Relaxed structures: SrO2

Superlattices of SrO2 and BaO2 were built with (001) interfaces. Each has n planes of Sr and then n of Ba, and n was varied. Each stands free: its atoms and lattice relaxed, so the two kinds of layer share one in-plane lattice. The two pure crystals are given unstrained, in the same structure.

BaO2 (Cmcm), relaxed in PBEsol (VASP):
{"group": "Cmcm", "cell": {"a": 5.936, "b": 7.967, "c": 5.221}, "sites": [["Ba", "4c", 0, 0.184, 0.25], ["O", "8g", 0.1253, 0.1394, 0.75]]}
